Relaxed structures: Hf3Nb3C4

Hydrostatic pressure was applied to Hf3Nb3C4. The atoms and the lattice relaxed at each pressure.

Hf3Nb3C4 (P3m1), at 4 GPa, relaxed in r2SCAN (VASP):
{"group": "P3m1", "cell": {"a": 3.191, "c": 15.704}, "sites": [["C", "1b", "1/3", "2/3", 0.0861], ["C", "1b", "1/3", "2/3", 0.4149], ["C", "1c", "2/3", "1/3", 0.5918], ["C", "1c", "2/3", "1/3", 0.9088], ["Hf", "1a", 0, 0, 0.5035], ["Hf", "1a", 0, 0, 0.9972], ["Hf", "1c", "2/3", "1/3", 0.3393], ["Nb", "1b", "1/3", "2/3", 0.6635], ["Nb", "1b", "1/3", "2/3", 0.8367], ["Nb", "1c", "2/3", "1/3", 0.1582]]}

Hf3Nb3C4 (P3m1), at 4 GPa, relaxed in PBEsol (Quantum ESPRESSO):
{"group": "P3m1", "cell": {"a": 3.164, "c": 15.643}, "sites": [["C", "1b", "1/3", "2/3", 0.0862], ["C", "1b", "1/3", "2/3", 0.4149], ["C", "1c", "2/3", "1/3", 0.5922], ["C", "1c", "2/3", "1/3", 0.9087], ["Hf", "1a", 0, 0, 0.5033], ["Hf", "1a", 0, 0, 0.9974], ["Hf", "1c", "2/3", "1/3", 0.3383], ["Nb", "1b", "1/3", "2/3", 0.6638], ["Nb", "1b", "1/3", "2/3", 0.8366], ["Nb", "1c", "2/3", "1/3", 0.1585]]}

Hf3Nb3C4 (P3m1), at 8 GPa, relaxed in r2SCAN (VASP):
{"group": "P3m1", "cell": {"a": 3.169, "c": 15.623}, "sites": [["C", "1b", "1/3", "2/3", 0.0864], ["C", "1b", "1/3", "2/3", 0.4145], ["C", "1c", "2/3", "1/3", 0.5917], ["C", "1c", "2/3", "1/3", 0.909], ["Hf", "1a", 0, 0, 0.5031], ["Hf", "1a", 0, 0, 0.9975], ["Hf", "1c", "2/3", "1/3", 0.3383], ["Nb", "1b", "1/3", "2/3", 0.6639], ["Nb", "1b", "1/3", "2/3", 0.8362], ["Nb", "1c", "2/3", "1/3", 0.1594]]}

Hf3Nb3C4 (P3m1), at 8 GPa, relaxed in PBEsol (Quantum ESPRESSO):
{"group": "P3m1", "cell": {"a": 3.143, "c": 15.558}, "sites": [["C", "1b", "1/3", "2/3", 0.0866], ["C", "1b", "1/3", "2/3", 0.4145], ["C", "1c", "2/3", "1/3", 0.5921], ["C", "1c", "2/3", "1/3", 0.9088], ["Hf", "1a", 0, 0, 0.5031], ["Hf", "1a", 0, 0, 0.9976], ["Hf", "1c", "2/3", "1/3", 0.3374], ["Nb", "1b", "1/3", "2/3", 0.6643], ["Nb", "1b", "1/3", "2/3", 0.8361], ["Nb", "1c", "2/3", "1/3", 0.1595]]}

Hf3Nb3C4 (P3m1), at 12 GPa, relaxed in r2SCAN (VASP):
{"group": "P3m1", "cell": {"a": 3.148, "c": 15.549}, "sites": [["C", "1b", "1/3", "2/3", 0.0867], ["C", "1b", "1/3", "2/3", 0.4141], ["C", "1c", "2/3", "1/3", 0.5916], ["C", "1c", "2/3", "1/3", 0.9092], ["Hf", "1a", 0, 0, 0.5028], ["Hf", "1a", 0, 0, 0.9978], ["Hf", "1c", "2/3", "1/3", 0.3374], ["Nb", "1b", "1/3", "2/3", 0.6643], ["Nb", "1b", "1/3", "2/3", 0.8359], ["Nb", "1c", "2/3", "1/3", 0.1603]]}

Hf3Nb3C4 (P3m1), at 12 GPa, relaxed in PBEsol (Quantum ESPRESSO):
{"group": "P3m1", "cell": {"a": 3.124, "c": 15.479}, "sites": [["C", "1b", "1/3", "2/3", 0.0868], ["C", "1b", "1/3", "2/3", 0.4142], ["C", "1c", "2/3", "1/3", 0.592], ["C", "1c", "2/3", "1/3", 0.9089], ["Hf", "1a", 0, 0, 0.5028], ["Hf", "1a", 0, 0, 0.9978], ["Hf", "1c", "2/3", "1/3", 0.3366], ["Nb", "1b", "1/3", "2/3", 0.6647], ["Nb", "1b", "1/3", "2/3", 0.8357], ["Nb", "1c", "2/3", "1/3", 0.1603]]}

Hf3Nb3C4 (P3m1), at 16 GPa, relaxed in r2SCAN (VASP):
{"group": "P3m1", "cell": {"a": 3.129, "c": 15.479}, "sites": [["C", "1b", "1/3", "2/3", 0.0869], ["C", "1b", "1/3", "2/3", 0.4138], ["C", "1c", "2/3", "1/3", 0.5915], ["C", "1c", "2/3", "1/3", 0.9094], ["Hf", "1a", 0, 0, 0.5026], ["Hf", "1a", 0, 0, 0.998], ["Hf", "1c", "2/3", "1/3", 0.3367], ["Nb", "1b", "1/3", "2/3", 0.6646], ["Nb", "1b", "1/3", "2/3", 0.8355], ["Nb", "1c", "2/3", "1/3", 0.1611]]}

Hf3Nb3C4 (P3m1), at 16 GPa, relaxed in PBEsol (Quantum ESPRESSO):
{"group": "P3m1", "cell": {"a": 3.106, "c": 15.406}, "sites": [["C", "1b", "1/3", "2/3", 0.087], ["C", "1b", "1/3", "2/3", 0.414], ["C", "1c", "2/3", "1/3", 0.592], ["C", "1c", "2/3", "1/3", 0.9089], ["Hf", "1a", 0, 0, 0.5027], ["Hf", "1a", 0, 0, 0.9979], ["Hf", "1c", "2/3", "1/3", 0.336], ["Nb", "1b", "1/3", "2/3", 0.6651], ["Nb", "1b", "1/3", "2/3", 0.8352], ["Nb", "1c", "2/3", "1/3", 0.1611]]}
